Relaxed structures: HInO2

Biaxial strain was applied to HInO2 in the (001) plane. Positive strain is tensile. The atoms and the rest of the lattice relaxed, so that the only stress is the imposed one.

HInO2 (Pmn21), relaxed in r2SCAN+D4 (VASP):
{"group": "Pmn2_1", "cell": {"a": 3.29, "b": 4.583, "c": 5.289}, "sites": [["H", "2a", 0, 0.8, 0.4799], ["In", "2a", 0, 0.7285, 0.0003], ["O", "2a", 0, 0.5238, 0.6377], ["O", "2a", 0, 0.9814, 0.3641]]}

HInO2 (Pmn21), -1.2% biaxial strain in the (001) plane, relaxed in PBE (VASP):
{"group": "Pmn2_1", "cell": {"a": 3.297, "b": 4.587, "c": 5.426}, "sites": [["H", "2a", 0, 0.7966, 0.4805], ["In", "2a", 0, 0.7291, 0.9995], ["O", "2a", 0, 0.5267, 0.6371], ["O", "2a", 0, 0.9797, 0.3649]]}

HInO2 (Pmn21), -1.2% biaxial strain in the (001) plane, relaxed in r2SCAN+D4 (VASP):
{"group": "Pmn2_1", "cell": {"a": 3.251, "b": 4.528, "c": 5.342}, "sites": [["H", "2a", 0, 0.7951, 0.4799], ["In", "2a", 0, 0.7302, 0.9996], ["O", "2a", 0, 0.5257, 0.6389], ["O", "2a", 0, 0.9788, 0.3636]]}

HInO2 (Pmn21), -2.4% biaxial strain in the (001) plane, relaxed in PBE (VASP):
{"group": "Pmn2_1", "cell": {"a": 3.257, "b": 4.531, "c": 5.479}, "sites": [["H", "2a", 0, 0.7916, 0.4809], ["In", "2a", 0, 0.7308, 0.9988], ["O", "2a", 0, 0.5287, 0.638], ["O", "2a", 0, 0.9771, 0.3644]]}

HInO2 (Pmn21), -2.4% biaxial strain in the (001) plane, relaxed in r2SCAN+D4 (VASP):
{"group": "Pmn2_1", "cell": {"a": 3.211, "b": 4.473, "c": 5.396}, "sites": [["H", "2a", 0, 0.7905, 0.4801], ["In", "2a", 0, 0.7318, 0.999], ["O", "2a", 0, 0.5276, 0.6401], ["O", "2a", 0, 0.9762, 0.3628]]}

HInO2 (Pmn21), -3.6% biaxial strain in the (001) plane, relaxed in PBE (VASP) (doubtful):
{"group": "Pmn2_1", "cell": {"a": 3.217, "b": 4.475, "c": 5.534}, "sites": [["H", "2a", 0, 0.7871, 0.4813], ["In", "2a", 0, 0.7324, 0.9983], ["O", "2a", 0, 0.5307, 0.6389], ["O", "2a", 0, 0.9745, 0.3635]]}

HInO2 (Pmn21), -3.6% biaxial strain in the (001) plane, relaxed in r2SCAN+D4 (VASP):
{"group": "Pmn2_1", "cell": {"a": 3.172, "b": 4.418, "c": 5.452}, "sites": [["H", "2a", 0, 0.7863, 0.4803], ["In", "2a", 0, 0.7332, 0.9986], ["O", "2a", 0, 0.5298, 0.6413], ["O", "2a", 0, 0.9736, 0.3618]]}

HInO2 (Pmn21), -3.6% biaxial strain in the (001) plane, other dimensions held, relaxed in PBE (VASP):
{"group": "Pmn2_1", "cell": {"a": 3.217, "b": 4.475, "c": 5.373}, "sites": [["H", "2a", 0, 0.7803, 0.4845], ["In", "2a", 0, 0.7363, 0.9985], ["O", "2a", 0, 0.5313, 0.6358], ["O", "2a", 0, 0.9731, 0.3631]]}

HInO2 (Pmn21), -3.6% biaxial strain in the (001) plane, other dimensions held, relaxed in r2SCAN+D4 (VASP):
{"group": "Pmn2_1", "cell": {"a": 3.172, "b": 4.418, "c": 5.288}, "sites": [["H", "2a", 0, 0.7798, 0.4839], ["In", "2a", 0, 0.737, 0.9987], ["O", "2a", 0, 0.5304, 0.6376], ["O", "2a", 0, 0.9728, 0.3618]]}
